Monoclinic Sn3CdS4 from first principles

This crystal was modelled from Sn3GeO4 (Cm; itself made from SnO by substitution) by replacing Ge by Cd, then replacing O by S.

Method
We optimised the atoms and lattice with plane-wave rev-vdW-DF2 in VASP, keeping the symmetry. We then ran the hybrid HSE06@PBE (GPAW) and r2SCAN (VASP) on the result.

Computing times, on virtual CPUs of a shared server
Method | k-points | One run
rev-vdW-DF2 (VASP) | 8×8×1 | not given
r2SCAN (VASP) | 8×8×1 | not given
HSE06@PBE (GPAW) | 4×4×1 | 7.3 min on 8 CPUs
One run is the wall time to compute the 16-atom cell from scratch, at fixed geometry with those k-points, plus any analysis of its bands, orbitals and charges, which differs between methods.

The cell's proportions changed by 25% as it relaxed. A machine-learned potential finds that this structure, once disturbed, distorts and gains at least 14 meV per atom. The HSE06@PBE k-mesh misses a band edge, which was reached by a step of 0.35 eV along the rev-vdW-DF2 bands. The formation energy's elemental references include the S8 molecule.

Structure
data_Sn3CdS4
_symmetry_space_group_name_H-M 'C2/m'
_symmetry_Int_Tables_number 12
_cell_length_a 5.709
_cell_length_b 5.653
_cell_length_c 23.893
_cell_angle_alpha 90
_cell_angle_beta 96.59
_cell_angle_gamma 90
loop_
_atom_site_label
_atom_site_fract_x
_atom_site_fract_y
_atom_site_fract_z
S1 0.1046 0 0.8011
S2 0.2252 0 0.4525
S3 0.4363 0 0.2886
S4 0.7807 0 0.0586
Cd1 0.2564 0 0.0505
Sn1 0.4263 0 0.1788
Sn2 0.2902 0 0.5629
Sn3 0.0265 0 0.6916

Properties
Property | Method and value
Band gap (eV) | rev-vdW-DF2 gives 0.22, HSE06@PBE gives 0.57, r2SCAN gives 0.41
Formation energy (eV/atom) | rev-vdW-DF2 gives −0.546
Volume per atom (Å³) | rev-vdW-DF2 gives 23.94